Relaxed structures: CdSiAs2

A uniaxial stress strained CdSiAs2 along [001]. Positive strain is tensile. The atoms and the rest of the lattice relaxed, so that the only stress is the imposed one.

CdSiAs2 (I-42d), -2% uniaxial strain along [001], relaxed in HSE06 (VASP):
{"group": "I-42d", "cell": {"a": 5.956, "c": 10.729}, "sites": [["As", "8d", 0.2082, 0.75, 0.625], ["Cd", "4a", 0, 0, 0], ["Si", "4b", 0, 0, 0.5]]}

CdSiAs2 (I-42d), -2% uniaxial strain along [001], relaxed in PBEsol (GPAW):
{"group": "I-42d", "cell": {"a": 5.917, "c": 10.77}, "sites": [["As", "8d", 0.2136, 0.75, 0.625], ["Cd", "4a", 0, 0, 0], ["Si", "4b", 0, 0, 0.5]]}

CdSiAs2 (I-42d), -2% uniaxial strain along [001], relaxed in r2SCAN (VASP):
{"group": "I-42d", "cell": {"a": 5.963, "c": 10.724}, "sites": [["As", "8d", 0.2088, 0.75, 0.625], ["Cd", "4a", 0, 0, 0], ["Si", "4b", 0, 0, 0.5]]}

CdSiAs2 (I-42d), -1% uniaxial strain along [001], relaxed in HSE06 (VASP):
{"group": "I-42d", "cell": {"a": 5.934, "c": 10.838}, "sites": [["As", "8d", 0.2085, 0.75, 0.625], ["Cd", "4a", 0, 0, 0], ["Si", "4b", 0, 0, 0.5]]}

CdSiAs2 (I-42d), -1% uniaxial strain along [001], relaxed in PBEsol (GPAW):
{"group": "I-42d", "cell": {"a": 5.895, "c": 10.88}, "sites": [["As", "8d", 0.2138, 0.75, 0.625], ["Cd", "4a", 0, 0, 0], ["Si", "4b", 0, 0, 0.5]]}

CdSiAs2 (I-42d), -1% uniaxial strain along [001], relaxed in r2SCAN (VASP):
{"group": "I-42d", "cell": {"a": 5.941, "c": 10.833}, "sites": [["As", "8d", 0.209, 0.75, 0.625], ["Cd", "4a", 0, 0, 0], ["Si", "4b", 0, 0, 0.5]]}

CdSiAs2 (I-42d), +1% uniaxial strain along [001], relaxed in HSE06 (VASP):
{"group": "I-42d", "cell": {"a": 5.893, "c": 11.057}, "sites": [["As", "8d", 0.2089, 0.75, 0.625], ["Cd", "4a", 0, 0, 0], ["Si", "4b", 0, 0, 0.5]]}

CdSiAs2 (I-42d), +1% uniaxial strain along [001], relaxed in PBEsol (GPAW):
{"group": "I-42d", "cell": {"a": 5.853, "c": 11.099}, "sites": [["As", "8d", 0.2142, 0.75, 0.625], ["Cd", "4a", 0, 0, 0], ["Si", "4b", 0, 0, 0.5]]}

CdSiAs2 (I-42d), +1% uniaxial strain along [001], relaxed in r2SCAN (VASP):
{"group": "I-42d", "cell": {"a": 5.899, "c": 11.052}, "sites": [["As", "8d", 0.2095, 0.75, 0.625], ["Cd", "4a", 0, 0, 0], ["Si", "4b", 0, 0, 0.5]]}

CdSiAs2 (I-42d), +2% uniaxial strain along [001], relaxed in HSE06 (VASP):
{"group": "I-42d", "cell": {"a": 5.873, "c": 11.167}, "sites": [["As", "8d", 0.2092, 0.75, 0.625], ["Cd", "4a", 0, 0, 0], ["Si", "4b", 0, 0, 0.5]]}

CdSiAs2 (I-42d), +2% uniaxial strain along [001], relaxed in PBEsol (GPAW):
{"group": "I-42d", "cell": {"a": 5.833, "c": 11.209}, "sites": [["As", "8d", 0.2144, 0.75, 0.625], ["Cd", "4a", 0, 0, 0], ["Si", "4b", 0, 0, 0.5]]}

CdSiAs2 (I-42d), +2% uniaxial strain along [001], relaxed in r2SCAN (VASP):
{"group": "I-42d", "cell": {"a": 5.879, "c": 11.162}, "sites": [["As", "8d", 0.2098, 0.75, 0.625], ["Cd", "4a", 0, 0, 0], ["Si", "4b", 0, 0, 0.5]]}

CdSiAs2 (I-42d), +2% uniaxial strain along [001], other dimensions held, relaxed in HSE06 (VASP):
{"group": "I-42d", "cell": {"a": 5.914, "c": 11.167}, "sites": [["As", "8d", 0.2088, 0.75, 0.625], ["Cd", "4a", 0, 0, 0], ["Si", "4b", 0, 0, 0.5]]}

CdSiAs2 (I-42d), +2% uniaxial strain along [001], other dimensions held, relaxed in PBEsol (GPAW):
{"group": "I-42d", "cell": {"a": 5.874, "c": 11.209}, "sites": [["As", "8d", 0.2141, 0.75, 0.625], ["Cd", "4a", 0, 0, 0], ["Si", "4b", 0, 0, 0.5]]}

CdSiAs2 (I-42d), +2% uniaxial strain along [001], other dimensions held, relaxed in r2SCAN (VASP):
{"group": "I-42d", "cell": {"a": 5.92, "c": 11.162}, "sites": [["As", "8d", 0.2094, 0.75, 0.625], ["Cd", "4a", 0, 0, 0], ["Si", "4b", 0, 0, 0.5]]}
